Relaxed structures: CsVF3

One point defect at a time was put into CsVF3: F interstitial; H interstitial. The perfect cell has 30 atoms. Its lattice was held, and the atoms relaxed.

CsVF3 (Pm-3m), spin-polarized, relaxed in r2SCAN+rVV10:
{"group": "Pm-3m", "cell": {"a": 4.242}, "sites": [["Cs", "1a", 0, 0, 0], ["F", "3c", 0, 0.5, 0.5], ["V", "1b", 0.5, 0.5, 0.5]]}

A neutral F interstitial in CsVF3 (Pm-3m), 30-atom cell, spin-polarized, relaxed in r2SCAN:
{"group": "C2/m", "cell": {"a": 8.533, "b": 8.533, "c": 13.492, "beta": 108.43}, "sites": [["Cs", "4e", 0.25, 0.25, 0], ["Cs", "8j", 0.099, 0.2438, 0.6759], ["F", "2a", 0, 0, 0], ["F", "2b", 0, 0.5, 0], ["F", "2c", 0, 0, 0.5], ["F", "4f", 0.25, 0.25, 0.5], ["F", "4i", 0.1037, 0.5, 0.5724], ["F", "4i", 0.1163, 0, 0.3264], ["F", "4i", 0.1655, 0.5, 0.3439], ["F", "4i", 0.1751, 0.5, 0.8343], ["F", "4i", 0.1806, 0, 0.8414], ["F", "8j", 0.0745, 0.2509, 0.1635], ["V", "4i", 0.0724, 0, 0.1646], ["V", "4i", 0.0755, 0.5, 0.1666], ["V", "4i", 0.2354, 0, 0.4928]]}

A neutral F interstitial in CsVF3 (Pm-3m), 30-atom cell, spin-polarized, relaxed in PBEsol:
31
Lattice="0 4.2224 -4.2224 0 4.2224 4.2224 12.6671 -4.2224 0" pbc="T T T"
Cs 12.662 0.015 -4.188
F 6.329 2.126 -4.189
F 8.558 2.126 -2.462
V 6.411 2.126 -2.163
V 10.583 2.126 -2.161
F 12.662 -2.096 -2.077
F 6.328 0.016 -2.077
F 10.596 0.012 -2.138
F 12.662 2.126 -2.077
F 6.328 4.237 -2.077
V 2.108 2.126 -2.01
F 4.314 2.126 -2.02
F 2.06 4.234 -2.017
F 7.262 2.126 -0.521
Cs 8.555 -0.048 -0.06
Cs 8.555 4.301 -0.06
F 10.665 -2.096 -0.043
Cs 12.662 0.015 0.034
F 10.565 2.126 -0.043
Cs 4.102 -0.048 0.128
F 2.091 2.126 0.111
Cs 4.102 4.301 0.128
F 1.992 6.349 0.111
F 5.391 2.126 0.591
F 10.596 0.018 2.085
F 8.344 2.126 2.089
V 10.548 2.126 2.078
V 2.075 2.126 2.228
V 6.245 2.126 2.23
F 2.06 4.241 2.206
F 4.1 2.126 2.531

A neutral F interstitial in CsVF3 (Pm-3m), 30-atom cell, spin-polarized, relaxed in r2SCAN+rVV10:
31
Lattice="0 4.2418 -4.2418 0 4.2418 4.2418 12.7254 -4.2418 0" pbc="T T T"
Cs 12.72 0.015 -4.208
F 6.358 2.136 -4.208
F 8.563 2.136 -2.472
V 6.448 2.136 -2.166
V 10.625 2.136 -2.167
F 12.72 -2.106 -2.087
F 6.357 0.016 -2.087
F 10.641 0.01 -2.147
F 12.72 2.136 -2.087
F 6.357 4.257 -2.087
V 2.118 2.136 -2.019
F 4.358 2.136 -2.023
F 2.074 4.252 -2.027
F 7.296 2.136 -0.512
Cs 8.598 -0.048 -0.06
Cs 8.598 4.32 -0.06
F 10.707 -2.106 -0.045
Cs 12.72 0.015 0.034
F 10.609 2.136 -0.034
Cs 4.117 -0.048 0.129
F 2.106 2.136 0.103
Cs 4.117 4.32 0.129
F 2.008 6.378 0.114
F 5.418 2.136 0.581
F 10.641 0.021 2.095
F 8.357 2.136 2.092
V 10.597 2.136 2.088
V 2.09 2.136 2.235
V 6.267 2.136 2.234
F 2.074 4.262 2.215
F 4.152 2.136 2.541

A neutral H interstitial in CsVF3 (Pm-3m), 30-atom cell, spin-polarized, relaxed in r2SCAN:
31
Lattice="0 4.2665 -4.2665 0 4.2665 4.2665 12.7994 -4.2665 0" pbc="T T T"
F 6.391 2.133 -4.094
F 8.593 2.133 -2.523
F 10.66 -0.004 -2.164
V 10.662 2.133 -2.196
F 12.786 -2.133 -2.126
V 2.111 2.133 -2.068
F 12.783 2.133 -2.114
F 2.096 4.261 -2.074
F 6.357 0.032 -2.049
F 4.323 2.133 -2.021
V 6.412 2.133 -2.008
F 6.357 4.234 -2.049
H 7.519 2.133 -0.887
F 10.708 -2.133 -0.058
Cs 8.55 -0.002 -0.034
Cs 12.772 0.003 0.011
F 10.639 2.133 -0.046
Cs 8.55 4.268 -0.034
Cs 12.772 4.263 0.011
Cs 4.185 -0.047 0.096
F 2.108 2.133 0.057
Cs 4.185 4.314 0.096
F 2.071 6.4 0.068
F 5.909 2.133 0.195
F 10.66 0.004 2.102
F 8.472 2.133 2.112
V 10.642 2.133 2.097
V 2.095 2.133 2.194
V 6.321 2.133 2.231
F 2.096 4.272 2.193
F 4.204 2.133 2.283

A neutral H interstitial in CsVF3 (Pm-3m), 30-atom cell, spin-polarized, relaxed in PBEsol:
31
Lattice="0 4.2224 -4.2224 0 4.2224 4.2224 12.6671 -4.2224 0" pbc="T T T"
Cs 12.64 -0.002 -4.211
F 6.329 2.111 -4.06
F 8.503 2.111 -2.499
V 10.55 2.111 -2.174
F 12.652 -2.111 -2.105
F 10.55 -0.003 -2.143
F 12.65 2.111 -2.091
F 2.072 4.218 -2.051
F 6.293 0.023 -2.029
V 2.088 2.111 -2.044
F 4.269 2.111 -1.995
V 6.347 2.111 -1.986
F 6.293 4.199 -2.029
H 7.455 2.111 -0.861
F 10.597 -2.111 -0.058
Cs 8.463 0 -0.039
Cs 12.64 0.002 0.012
F 10.531 2.111 -0.047
Cs 8.463 4.222 -0.039
Cs 4.141 -0.052 0.096
F 2.087 2.111 0.059
Cs 4.141 4.275 0.096
F 2.045 6.334 0.068
F 5.843 2.111 0.192
F 10.55 0.003 2.08
F 8.386 2.111 2.087
V 10.531 2.111 2.074
V 2.073 2.111 2.172
V 6.258 2.111 2.206
F 2.072 4.227 2.171
F 4.161 2.111 2.257

A neutral H interstitial in CsVF3 (Pm-3m), 30-atom cell, spin-polarized, relaxed in r2SCAN+rVV10:
31
Lattice="0 4.2418 -4.2418 0 4.2418 4.2418 12.7254 -4.2418 0" pbc="T T T"
Cs 12.699 -0.002 -4.23
F 6.355 2.121 -4.074
F 8.532 2.121 -2.508
F 10.597 -0.003 -2.15
V 10.597 2.121 -2.181
F 12.711 -2.121 -2.113
V 2.102 2.121 -2.056
F 12.706 2.121 -2.101
F 2.083 4.237 -2.063
F 6.324 0.03 -2.038
F 4.296 2.121 -2.009
V 6.383 2.121 -1.986
F 6.324 4.212 -2.038
H 7.489 2.121 -0.862
F 10.644 -2.121 -0.056
Cs 8.502 -0.006 -0.035
Cs 12.699 0.002 0.012
F 10.577 2.121 -0.045
Cs 8.502 4.247 -0.035
Cs 4.16 -0.053 0.095
F 2.097 2.121 0.057
Cs 4.16 4.294 0.095
F 2.055 6.363 0.066
F 5.867 2.121 0.181
F 10.597 0.003 2.092
F 8.424 2.121 2.094
V 10.58 2.121 2.085
V 2.082 2.121 2.18
V 6.287 2.121 2.216
F 2.083 4.247 2.179
F 4.181 2.121 2.263
